Relaxed structures: ZrTi4Co

Films of ZrTi4Co with (110) faces were cut to different thicknesses. Each has the bulk's composition, and bare surfaces. Indices refer to the conventional cell of the ordered crystal (P4/mmm). The in-plane lattice was held at the bulk's, and all atoms relaxed.

The (110) surface of ZrTi4Co (P4/mmm), 4.2 Å film, spin-polarized, relaxed in PBEsol:
12
Lattice="11.1234 0 0 0 4.1733 0 0 0 15.086" pbc="T T F"
Zr 0 2.087 6.497
Ti 4.116 2.087 6.521
Ti 7.007 2.087 6.521
Ti 2.164 0 6.713
Ti 8.959 0 6.713
Co 5.562 0 6.762
Co 5.562 2.087 8.324
Ti 2.164 2.087 8.373
Ti 8.959 2.087 8.373
Zr 0 0 8.589
Ti 4.116 0 8.565
Ti 7.007 0 8.565

The (110) surface of ZrTi4Co (P4/mmm), 4.2 Å film, spin-polarized, relaxed in r2SCAN:
12
Lattice="11.3128 0 0 0 4.2272 0 0 0 15.086" pbc="T T F"
Zr 0 2.114 6.494
Ti 4.182 2.114 6.535
Ti 7.131 2.114 6.535
Ti 2.191 0 6.705
Co 5.656 0 6.719
Ti 9.122 0 6.705
Ti 2.191 2.114 8.381
Co 5.656 2.114 8.367
Ti 9.122 2.114 8.381
Zr 0 0 8.592
Ti 4.182 0 8.551
Ti 7.131 0 8.551

The (110) surface of ZrTi4Co (P4/mmm), 6.3 Å film, spin-polarized, relaxed in PBEsol:
18
Lattice="11.1234 0 0 0 4.1733 0 0 0 17.1721" pbc="T T F"
Zr 0 2.087 6.539
Ti 4.166 2.087 6.534
Ti 6.958 2.087 6.534
Ti 2.187 0 6.668
Co 5.562 0 6.728
Ti 8.937 0 6.668
Zr 0 0 8.586
Ti 4.052 0 8.586
Ti 7.071 0 8.586
Ti 2.212 2.087 8.586
Co 5.562 2.087 8.586
Ti 8.912 2.087 8.586
Co 5.562 0 10.444
Ti 2.187 0 10.504
Ti 8.937 0 10.504
Zr 0 2.087 10.633
Ti 4.166 2.087 10.638
Ti 6.958 2.087 10.638

The (110) surface of ZrTi4Co (P4/mmm), 6.3 Å film, spin-polarized, relaxed in r2SCAN (doubtful):
18
Lattice="11.3128 0 0 0 4.2272 0 0 0 17.1721" pbc="T T F"
Zr 0 2.114 6.524
Ti 4.233 2.114 6.537
Ti 7.08 2.114 6.537
Ti 2.228 0 6.636
Co 5.656 0 6.64
Ti 9.084 0 6.636
Zr 0 0 8.586
Ti 4.122 0 8.586
Ti 7.191 0 8.586
Ti 2.212 2.114 8.586
Co 5.656 2.114 8.586
Ti 9.1 2.114 8.586
Ti 2.228 0 10.536
Co 5.656 0 10.532
Ti 9.084 0 10.536
Zr 0 2.114 10.648
Ti 4.233 2.114 10.635
Ti 7.08 2.114 10.635

The (110) surface of ZrTi4Co (P4/mmm), 8.3 Å film, spin-polarized, relaxed in PBEsol:
24
Lattice="11.1234 0 0 0 4.1733 0 0 0 19.2581" pbc="T T F"
Zr 0 2.087 6.376
Ti 4.178 2.087 6.536
Ti 6.945 2.087 6.536
Ti 2.182 0 6.627
Ti 8.942 0 6.627
Co 5.562 0 6.763
Ti 2.211 2.087 8.449
Ti 8.912 2.087 8.449
Zr 0 0 8.458
Ti 4.022 0 8.598
Ti 7.102 0 8.598
Co 5.562 2.087 8.562
Co 5.562 0 10.696
Ti 4.022 2.087 10.66
Ti 7.102 2.087 10.66
Ti 2.211 0 10.809
Ti 8.912 0 10.809
Zr 0 2.087 10.8
Co 5.562 2.087 12.495
Ti 2.182 2.087 12.631
Ti 8.942 2.087 12.631
Ti 4.178 0 12.722
Ti 6.945 0 12.722
Zr 0 0 12.882

The (110) surface of ZrTi4Co (P4/mmm), 8.3 Å film, spin-polarized, relaxed in r2SCAN (doubtful):
24
Lattice="11.3128 0 0 0 4.2272 0 0 0 19.2581" pbc="T T F"
Zr 0 2.114 6.349
Ti 2.217 0 6.568
Ti 9.096 0 6.568
Ti 4.22 2.114 6.556
Ti 7.092 2.114 6.556
Co 5.656 0 6.662
Zr 0 0 8.441
Ti 2.225 2.114 8.443
Ti 9.088 2.114 8.443
Ti 4.081 0 8.596
Ti 7.232 0 8.596
Co 5.656 2.114 8.562
Co 5.656 0 10.696
Ti 4.081 2.114 10.662
Ti 7.232 2.114 10.662
Ti 2.225 0 10.815
Ti 9.088 0 10.815
Zr 0 2.114 10.817
Co 5.656 2.114 12.596
Ti 4.22 0 12.702
Ti 7.092 0 12.702
Ti 2.217 2.114 12.69
Ti 9.096 2.114 12.69
Zr 0 0 12.909
